Relaxed structures: ZrVCu2Ga4

A uniaxial stress strained ZrVCu2Ga4 along [100]. Positive strain is tensile. The atoms and the rest of the lattice relaxed, so that the only stress is the imposed one.

ZrVCu2Ga4 (P4mm), relaxed in r2SCAN:
{"group": "P4mm", "cell": {"a": 3.798, "c": 8.41}, "sites": [["Cu", "2c", 0, 0.5, 0.717], ["Ga", "1a", 0, 0, 0.5182], ["Ga", "1b", 0.5, 0.5, 0.9088], ["Ga", "2c", 0, 0.5, 0.2537], ["V", "1b", 0.5, 0.5, 0.4984], ["Zr", "1a", 0, 0, 0.9793]]}

ZrVCu2Ga4 (P4mm), -3% uniaxial strain along [100], relaxed in r2SCAN:
{"group": "Pmm2", "cell": {"a": 3.684, "b": 3.836, "c": 8.501}, "sites": [["Cu", "1b", 0, 0.5, 0.7154], ["Cu", "1c", 0.5, 0, 0.7185], ["Ga", "1a", 0, 0, 0.5175], ["Ga", "1b", 0, 0.5, 0.2528], ["Ga", "1c", 0.5, 0, 0.2551], ["Ga", "1d", 0.5, 0.5, 0.9081], ["V", "1d", 0.5, 0.5, 0.4968], ["Zr", "1a", 0, 0, 0.9818]]}

ZrVCu2Ga4 (P4mm), -3% uniaxial strain along [100], relaxed in PBEsol:
{"group": "Pmm2", "cell": {"a": 3.67, "b": 3.822, "c": 8.403}, "sites": [["Cu", "1b", 0, 0.5, 0.717], ["Cu", "1c", 0.5, 0, 0.7197], ["Ga", "1a", 0, 0, 0.5169], ["Ga", "1b", 0, 0.5, 0.2496], ["Ga", "1c", 0.5, 0, 0.2522], ["Ga", "1d", 0.5, 0.5, 0.9137], ["V", "1d", 0.5, 0.5, 0.4973], ["Zr", "1a", 0, 0, 0.9798]]}

ZrVCu2Ga4 (P4mm), -3% uniaxial strain along [100], relaxed in HSE06:
{"group": "Pmm2", "cell": {"a": 3.701, "b": 3.861, "c": 8.483}, "sites": [["Cu", "1b", 0, 0.5, 0.7153], ["Cu", "1c", 0.5, 0, 0.718], ["Ga", "1a", 0, 0, 0.5162], ["Ga", "1b", 0, 0.5, 0.2532], ["Ga", "1c", 0.5, 0, 0.2549], ["Ga", "1d", 0.5, 0.5, 0.9169], ["V", "1d", 0.5, 0.5, 0.4932], ["Zr", "1a", 0, 0, 0.9784]]}

ZrVCu2Ga4 (P4mm), -1.5% uniaxial strain along [100], relaxed in r2SCAN:
{"group": "Pmm2", "cell": {"a": 3.741, "b": 3.816, "c": 8.452}, "sites": [["Cu", "1b", 0, 0.5, 0.7162], ["Cu", "1c", 0.5, 0, 0.7178], ["Ga", "1a", 0, 0, 0.5179], ["Ga", "1b", 0, 0.5, 0.2532], ["Ga", "1c", 0.5, 0, 0.2544], ["Ga", "1d", 0.5, 0.5, 0.9084], ["V", "1d", 0.5, 0.5, 0.4977], ["Zr", "1a", 0, 0, 0.9805]]}

ZrVCu2Ga4 (P4mm), -1.5% uniaxial strain along [100], relaxed in PBEsol:
{"group": "Pmm2", "cell": {"a": 3.727, "b": 3.802, "c": 8.356}, "sites": [["Cu", "1b", 0, 0.5, 0.7177], ["Cu", "1c", 0.5, 0, 0.719], ["Ga", "1a", 0, 0, 0.5171], ["Ga", "1b", 0, 0.5, 0.2502], ["Ga", "1c", 0.5, 0, 0.2515], ["Ga", "1d", 0.5, 0.5, 0.9139], ["V", "1d", 0.5, 0.5, 0.4982], ["Zr", "1a", 0, 0, 0.9786]]}

ZrVCu2Ga4 (P4mm), -1.5% uniaxial strain along [100], relaxed in HSE06:
{"group": "Pmm2", "cell": {"a": 3.758, "b": 3.836, "c": 8.44}, "sites": [["Cu", "1b", 0, 0.5, 0.7158], ["Cu", "1c", 0.5, 0, 0.717], ["Ga", "1a", 0, 0, 0.5162], ["Ga", "1b", 0, 0.5, 0.254], ["Ga", "1c", 0.5, 0, 0.2548], ["Ga", "1d", 0.5, 0.5, 0.9168], ["V", "1d", 0.5, 0.5, 0.4942], ["Zr", "1a", 0, 0, 0.9773]]}

ZrVCu2Ga4 (P4mm), +1.5% uniaxial strain along [100], relaxed in r2SCAN:
{"group": "Pmm2", "cell": {"a": 3.78, "b": 3.855, "c": 8.372}, "sites": [["Cu", "1b", 0, 0.5, 0.2837], ["Cu", "1c", 0.5, 0, 0.2824], ["Ga", "1a", 0, 0, 0.4815], ["Ga", "1b", 0, 0.5, 0.7469], ["Ga", "1c", 0.5, 0, 0.7458], ["Ga", "1d", 0.5, 0.5, 0.0908], ["V", "1d", 0.5, 0.5, 0.5011], ["Zr", "1a", 0, 0, 0.0217]]}

ZrVCu2Ga4 (P4mm), +1.5% uniaxial strain along [100], relaxed in PBEsol:
{"group": "Pmm2", "cell": {"a": 3.766, "b": 3.84, "c": 8.277}, "sites": [["Cu", "1b", 0, 0.5, 0.2823], ["Cu", "1c", 0.5, 0, 0.2812], ["Ga", "1a", 0, 0, 0.4823], ["Ga", "1b", 0, 0.5, 0.7499], ["Ga", "1c", 0.5, 0, 0.7487], ["Ga", "1d", 0.5, 0.5, 0.0854], ["V", "1d", 0.5, 0.5, 0.5006], ["Zr", "1a", 0, 0, 0.0235]]}

ZrVCu2Ga4 (P4mm), +1.5% uniaxial strain along [100], relaxed in HSE06:
{"group": "Pmm2", "cell": {"a": 3.795, "b": 3.873, "c": 8.37}, "sites": [["Cu", "1b", 0, 0.5, 0.2843], ["Cu", "1c", 0.5, 0, 0.2833], ["Ga", "1a", 0, 0, 0.4833], ["Ga", "1b", 0, 0.5, 0.7457], ["Ga", "1c", 0.5, 0, 0.7452], ["Ga", "1d", 0.5, 0.5, 0.0829], ["V", "1d", 0.5, 0.5, 0.5047], ["Zr", "1a", 0, 0, 0.0244]]}

ZrVCu2Ga4 (P4mm), +3% uniaxial strain along [100], relaxed in r2SCAN:
{"group": "Pmm2", "cell": {"a": 3.765, "b": 3.912, "c": 8.335}, "sites": [["Cu", "1b", 0, 0.5, 0.2843], ["Cu", "1c", 0.5, 0, 0.2818], ["Ga", "1a", 0, 0, 0.4813], ["Ga", "1b", 0, 0.5, 0.7474], ["Ga", "1c", 0.5, 0, 0.7454], ["Ga", "1d", 0.5, 0.5, 0.0902], ["V", "1d", 0.5, 0.5, 0.5008], ["Zr", "1a", 0, 0, 0.0227]]}

ZrVCu2Ga4 (P4mm), +3% uniaxial strain along [100], relaxed in PBEsol:
{"group": "Pmm2", "cell": {"a": 3.75, "b": 3.897, "c": 8.242}, "sites": [["Cu", "1b", 0, 0.5, 0.2828], ["Cu", "1c", 0.5, 0, 0.2808], ["Ga", "1a", 0, 0, 0.4821], ["Ga", "1b", 0, 0.5, 0.7504], ["Ga", "1c", 0.5, 0, 0.7483], ["Ga", "1d", 0.5, 0.5, 0.0849], ["V", "1d", 0.5, 0.5, 0.5002], ["Zr", "1a", 0, 0, 0.0245]]}

ZrVCu2Ga4 (P4mm), +3% uniaxial strain along [100], relaxed in HSE06:
{"group": "Pmm2", "cell": {"a": 3.776, "b": 3.93, "c": 8.339}, "sites": [["Cu", "1b", 0, 0.5, 0.2849], ["Cu", "1c", 0.5, 0, 0.2829], ["Ga", "1a", 0, 0, 0.4831], ["Ga", "1b", 0, 0.5, 0.746], ["Ga", "1c", 0.5, 0, 0.7451], ["Ga", "1d", 0.5, 0.5, 0.0829], ["V", "1d", 0.5, 0.5, 0.5042], ["Zr", "1a", 0, 0, 0.0249]]}

ZrVCu2Ga4 (P4mm), +3% uniaxial strain along [100], other dimensions held, relaxed in r2SCAN:
{"group": "Pmm2", "cell": {"a": 3.798, "b": 3.912, "c": 8.41}, "sites": [["Cu", "1b", 0, 0.5, 0.2843], ["Cu", "1c", 0.5, 0, 0.2823], ["Ga", "1a", 0, 0, 0.4802], ["Ga", "1b", 0, 0.5, 0.7464], ["Ga", "1c", 0.5, 0, 0.7451], ["Ga", "1d", 0.5, 0.5, 0.0925], ["V", "1d", 0.5, 0.5, 0.5005], ["Zr", "1a", 0, 0, 0.0226]]}

ZrVCu2Ga4 (P4mm), +3% uniaxial strain along [100], other dimensions held, relaxed in PBEsol:
{"group": "Pmm2", "cell": {"a": 3.784, "b": 3.897, "c": 8.315}, "sites": [["Cu", "1b", 0, 0.5, 0.2828], ["Cu", "1c", 0.5, 0, 0.2811], ["Ga", "1a", 0, 0, 0.481], ["Ga", "1b", 0, 0.5, 0.7496], ["Ga", "1c", 0.5, 0, 0.7481], ["Ga", "1d", 0.5, 0.5, 0.0871], ["V", "1d", 0.5, 0.5, 0.4997], ["Zr", "1a", 0, 0, 0.0244]]}

ZrVCu2Ga4 (P4mm), +3% uniaxial strain along [100], other dimensions held, relaxed in HSE06:
{"group": "Pmm2", "cell": {"a": 3.816, "b": 3.93, "c": 8.401}, "sites": [["Cu", "1b", 0, 0.5, 0.285], ["Cu", "1c", 0.5, 0, 0.2834], ["Ga", "1a", 0, 0, 0.4822], ["Ga", "1b", 0, 0.5, 0.745], ["Ga", "1c", 0.5, 0, 0.7446], ["Ga", "1d", 0.5, 0.5, 0.0846], ["V", "1d", 0.5, 0.5, 0.5041], ["Zr", "1a", 0, 0, 0.0251]]}
